Relaxed structures: In5AlP6

A uniaxial stress strained In5AlP6 along [001]. Positive strain is tensile. The atoms and the rest of the lattice relaxed, so that the only stress is the imposed one.

In5AlP6 (P-4m2), -2.4% uniaxial strain along [001], relaxed in PBE (VASP):
{"group": "P-4m2", "cell": {"a": 4.191, "c": 17.227}, "sites": [["Al", "1c", 0.5, 0.5, 0.5], ["In", "1a", 0, 0, 0], ["In", "2e", 0, 0, 0.3427], ["In", "2f", 0.5, 0.5, 0.1714], ["P", "2g", 0, 0.5, 0.0857], ["P", "2g", 0, 0.5, 0.4292], ["P", "2g", 0, 0.5, 0.743]]}

In5AlP6 (P-4m2), -1.2% uniaxial strain along [001], relaxed in PBE (VASP):
{"group": "P-4m2", "cell": {"a": 4.173, "c": 17.439}, "sites": [["Al", "1c", 0.5, 0.5, 0.5], ["In", "1a", 0, 0, 0], ["In", "2e", 0, 0, 0.3425], ["In", "2f", 0.5, 0.5, 0.1713], ["P", "2g", 0, 0.5, 0.0856], ["P", "2g", 0, 0.5, 0.429], ["P", "2g", 0, 0.5, 0.7431]]}

In5AlP6 (P-4m2), +1.2% uniaxial strain along [001], relaxed in PBE (VASP):
{"group": "P-4m2", "cell": {"a": 4.139, "c": 17.862}, "sites": [["Al", "1c", 0.5, 0.5, 0.5], ["In", "1a", 0, 0, 0], ["In", "2e", 0, 0, 0.3421], ["In", "2f", 0.5, 0.5, 0.1711], ["P", "2g", 0, 0.5, 0.0856], ["P", "2g", 0, 0.5, 0.4285], ["P", "2g", 0, 0.5, 0.7434]]}

In5AlP6 (P-4m2), +2.4% uniaxial strain along [001], relaxed in PBE (VASP):
{"group": "P-4m2", "cell": {"a": 4.123, "c": 18.074}, "sites": [["Al", "1c", 0.5, 0.5, 0.5], ["In", "1a", 0, 0, 0], ["In", "2e", 0, 0, 0.342], ["In", "2f", 0.5, 0.5, 0.1711], ["P", "2g", 0, 0.5, 0.0855], ["P", "2g", 0, 0.5, 0.4284], ["P", "2g", 0, 0.5, 0.7434]]}

In5AlP6 (P-4m2), +2.4% uniaxial strain along [001], other dimensions held, relaxed in PBE (VASP):
{"group": "P-4m2", "cell": {"a": 4.156, "c": 18.074}, "sites": [["Al", "1c", 0.5, 0.5, 0.5], ["In", "1a", 0, 0, 0], ["In", "2e", 0, 0, 0.342], ["In", "2f", 0.5, 0.5, 0.1711], ["P", "2g", 0, 0.5, 0.0855], ["P", "2g", 0, 0.5, 0.4284], ["P", "2g", 0, 0.5, 0.7434]]}
